Relaxed structures: VNi2

Films of VNi2 with (001) faces were cut to different thicknesses. Each has the bulk's composition, and bare surfaces. The in-plane lattice was held at the bulk's, and all atoms relaxed.

The (001) surface of VNi2 (Immm), 3.8 Å film, relaxed in WC (SIESTA):
3
Lattice="3.5188 0 0 0 2.5035 0 0 0 15.5207" pbc="T T F"
Ni 0 0 6.515
V 1.759 1.252 7.76
Ni 0 0 9.005

The (001) surface of VNi2 (Immm), 7.5 Å film, relaxed in WC (SIESTA):
6
Lattice="3.5188 0 0 0 2.5035 0 0 0 19.2733" pbc="T T F"
Ni 0 0 6.567
V 1.759 1.252 7.78
Ni 0 0 9.042
Ni 1.759 1.252 10.231
V 0 0 11.494
Ni 1.759 1.252 12.706

The (001) surface of VNi2 (Immm), 11.3 Å film, relaxed in WC (SIESTA):
9
Lattice="3.5188 0 0 0 2.5035 0 0 0 23.026" pbc="T T F"
Ni 0 0 6.567
V 1.759 1.252 7.776
Ni 0 0 9.042
Ni 1.759 1.252 10.255
V 0 0 11.513
Ni 1.759 1.252 12.771
Ni 0 0 13.984
V 1.759 1.252 15.25
Ni 0 0 16.459

The (001) surface of VNi2 (Immm), 15.0 Å film, relaxed in WC (SIESTA):
12
Lattice="3.5188 0 0 0 2.5035 0 0 0 26.7787" pbc="T T F"
Ni 0 0 6.565
V 1.759 1.252 7.773
Ni 0 0 9.04
Ni 1.759 1.252 10.252
V 0 0 11.511
Ni 1.759 1.252 12.772
Ni 0 0 14.007
V 1.759 1.252 15.268
Ni 0 0 16.527
Ni 1.759 1.252 17.738
V 0 0 19.006
Ni 1.759 1.252 20.213
